Computed properties of CoCu4Sn (F-43m)

CoCu4Sn was built from AuCu4Sn (F-43m) by replacing Au by Co.

Method
The geometry is from PBEsol (our DFT code, 420 eV cutoff) under symmetry constraints. Values from the hybrid HSE06 (our DFT code) and the machine-learned potential PET-OMat-S follow a separate relaxation.

Computing times, on virtual CPUs of a shared AMD EPYC server
Method | k-points | One run
PBEsol (our DFT code) | 9×9×9 | 46 s on 1 CPU
r2SCAN (our DFT code) | 9×9×9 | 40 s on 1 CPU
MS1 (VASP) | 9×9×9 | not given
HSEsol (our DFT code) | 7×7×7 | 94 s on 8 CPUs
HSE06 (our DFT code) | 7×7×7 | 1.9 min on 8 CPUs
PET-OMat-S | n/a | under 1 s on 1 CPU
One run is the wall time to compute the 6-atom cell from scratch, at fixed geometry with those k-points, plus any analysis of its bands, orbitals and charges, which differs between methods.

HSE06 tends to make a metal's bands too wide and its moments too large, so a GGA is often nearer to measurement. The density of states is a broadened average over interpolated bands, and can be 20% or more from the value at the Fermi level itself. Bulk CoCu4Sn was computed with parallel spins. At its relaxed geometry under PBEsol, the lower of two antiparallel starts ends about 35 meV per magnetic atom lower, so the moment, gap and stability given are not the ground state's.

Structure
The crystal is cubic (F-43m). Its primitive cell in extended XYZ format, in Å:
6
Lattice="0 3.3815 3.3815 3.3815 0 3.3815 3.3815 3.3815 0" pbc="T T T"
Cu 4.231 2.532 4.231
Cu 4.231 4.231 2.532
Cu 2.532 2.532 2.532
Cu 2.532 4.231 4.231
Sn 5.072 5.072 5.072
Co 0 0 0

Properties
Property | PBEsol | HSE06 | PET-OMat-S
Formation energy (eV/atom) | 0.172 | 0.022 | 0.182
Spin moment per atom (μB) | 0.25 | 0.33 | n/a
Volume per atom (Å³) | 12.89 | 13.98 | 13.55
Bulk modulus (GPa) | 144 | 108 | 117
Density of states at E_F (states/eV per atom) | 0.88 | 0.36 | n/a
Shear modulus (GPa) | 45 | 36 | 33

It has no band gap in PBEsol, and the states at the Fermi level are mainly Co d. It has none in HSEsol or HSE06 either. With 12×12×12 k-points in place of 9×9×9, PBEsol gives a spin moment per atom of 0.22 μB.

Stability
At 0 K, PBEsol finds no imaginary vibration at the zone centre, though r2SCAN in our DFT code finds it unstable against strain. In PBEsol it is unstable against its elements.